Relaxed structures: MgCuO2

In MgCuO2, every Cu atom was replaced by Mn, Ni or Zn. Each began in the structure of MgCuO2, and the atoms and the lattice relaxed within its symmetry.

MgCuO2 (Cmme), relaxed in LDA (our DFT code):
{"group": "Cmme", "cell": {"a": 5.941, "b": 8.126, "c": 2.981}, "sites": [["Cu", "4e", 0.25, 0.25, 0], ["Mg", "4d", 0, 0, 0.5], ["O", "4a", 0.25, 0, 0], ["O", "4g", 0, 0.25, 0.5919]]}

MgCuO2 (Cmme), relaxed in r2SCAN+rVV10 (our DFT code):
{"group": "Cmme", "cell": {"a": 5.999, "b": 8.217, "c": 3.009}, "sites": [["Cu", "4e", 0.25, 0.25, 0], ["Mg", "4d", 0, 0, 0.5], ["O", "4a", 0.25, 0, 0], ["O", "4g", 0, 0.25, 0.5873]]}

MgCuO2 (Cmme), relaxed in HSE12s (our DFT code):
{"group": "Cmme", "cell": {"a": 6.05, "b": 8.104, "c": 3.043}, "sites": [["Cu", "4e", 0.25, 0.25, 0], ["Mg", "4d", 0, 0, 0.5], ["O", "4a", 0.25, 0, 0], ["O", "4g", 0, 0.25, 0.6161]]}

MgMnO2 (P4/mmm), spin-polarized, not the ground state, relaxed in r2SCAN (our DFT code) (doubtful: two programs disagree under PBEsol):
{"group": "P4/mmm", "cell": {"a": 3.074, "c": 4.339}, "sites": [["Mg", "1c", 0.5, 0.5, 0], ["Mn", "1b", 0, 0, 0.5], ["O", "1a", 0, 0, 0], ["O", "1d", 0.5, 0.5, 0.5]]}

MgMnO2 (P4/mmm), spin-polarized, not the ground state, relaxed in PBEsol (VASP) (doubtful: two programs disagree under PBEsol):
{"group": "P4/mmm", "cell": {"a": 3.031, "c": 4.295}, "sites": [["Mg", "1c", 0.5, 0.5, 0], ["Mn", "1b", 0, 0, 0.5], ["O", "1a", 0, 0, 0], ["O", "1d", 0.5, 0.5, 0.5]]}

MgMnO2 (P4/mmm), spin-polarized, not the ground state, relaxed in LDA (our DFT code):
{"group": "P4/mmm", "cell": {"a": 2.967, "c": 4.208}, "sites": [["Mg", "1c", 0.5, 0.5, 0], ["Mn", "1b", 0, 0, 0.5], ["O", "1a", 0, 0, 0], ["O", "1d", 0.5, 0.5, 0.5]]}

MgMnO2 (P4/mmm), spin-polarized, not the ground state, relaxed in r2SCAN+rVV10 (our DFT code):
{"group": "P4/mmm", "cell": {"a": 3.065, "c": 4.329}, "sites": [["Mg", "1a", 0, 0, 0], ["Mn", "1d", 0.5, 0.5, 0.5], ["O", "1b", 0, 0, 0.5], ["O", "1c", 0.5, 0.5, 0]]}

MgMnO2 (P4/mmm), spin-polarized, not the ground state, relaxed in HSE06 (our DFT code):
{"group": "P4/mmm", "cell": {"a": 3.074, "c": 4.338}, "sites": [["Mg", "1a", 0, 0, 0], ["Mn", "1d", 0.5, 0.5, 0.5], ["O", "1b", 0, 0, 0.5], ["O", "1c", 0.5, 0.5, 0]]}

MgMnO2 (P4/mmm), spin-polarized, not the ground state, relaxed in HSE12s (our DFT code):
{"group": "P4/mmm", "cell": {"a": 3.061, "c": 4.323}, "sites": [["Mg", "1a", 0, 0, 0], ["Mn", "1d", 0.5, 0.5, 0.5], ["O", "1b", 0, 0, 0.5], ["O", "1c", 0.5, 0.5, 0]]}

MgNiO2 (P4/mmm), spin-polarized, relaxed in LDA (our DFT code) (doubtful):
{"group": "P4/mmm", "cell": {"a": 2.895, "c": 4.076}, "sites": [["Mg", "1a", 0, 0, 0], ["Ni", "1d", 0.5, 0.5, 0.5], ["O", "1b", 0, 0, 0.5], ["O", "1c", 0.5, 0.5, 0]]}

MgNiO2 (P4/mmm), spin-polarized, relaxed in r2SCAN+rVV10 (our DFT code):
{"group": "P4/mmm", "cell": {"a": 2.959, "c": 4.176}, "sites": [["Mg", "1c", 0.5, 0.5, 0], ["Ni", "1b", 0, 0, 0.5], ["O", "1a", 0, 0, 0], ["O", "1d", 0.5, 0.5, 0.5]]}

MgNiO2 (P4/mmm), spin-polarized, relaxed in HSE06 (our DFT code):
{"group": "P4/mmm", "cell": {"a": 2.967, "c": 4.187}, "sites": [["Mg", "1a", 0, 0, 0], ["Ni", "1d", 0.5, 0.5, 0.5], ["O", "1b", 0, 0, 0.5], ["O", "1c", 0.5, 0.5, 0]]}

MgNiO2 (P4/mmm), spin-polarized, relaxed in HSE12s (our DFT code):
{"group": "P4/mmm", "cell": {"a": 2.955, "c": 4.171}, "sites": [["Mg", "1c", 0.5, 0.5, 0], ["Ni", "1b", 0, 0, 0.5], ["O", "1a", 0, 0, 0], ["O", "1d", 0.5, 0.5, 0.5]]}

MgZnO2 (P4/mmm), relaxed in r2SCAN+rVV10 (our DFT code):
{"group": "P4/mmm", "cell": {"a": 2.991, "c": 4.224}, "sites": [["Mg", "1c", 0.5, 0.5, 0], ["O", "1a", 0, 0, 0], ["O", "1d", 0.5, 0.5, 0.5], ["Zn", "1b", 0, 0, 0.5]]}

MgZnO2 (P4/mmm), relaxed in HSE06 (our DFT code):
{"group": "P4/mmm", "cell": {"a": 3.001, "c": 4.236}, "sites": [["Mg", "1c", 0.5, 0.5, 0], ["O", "1a", 0, 0, 0], ["O", "1d", 0.5, 0.5, 0.5], ["Zn", "1b", 0, 0, 0.5]]}

MgZnO2 (P4/mmm), relaxed in HSE12s (our DFT code):
{"group": "P4/mmm", "cell": {"a": 2.984, "c": 4.214}, "sites": [["Mg", "1c", 0.5, 0.5, 0], ["O", "1a", 0, 0, 0], ["O", "1d", 0.5, 0.5, 0.5], ["Zn", "1b", 0, 0, 0.5]]}
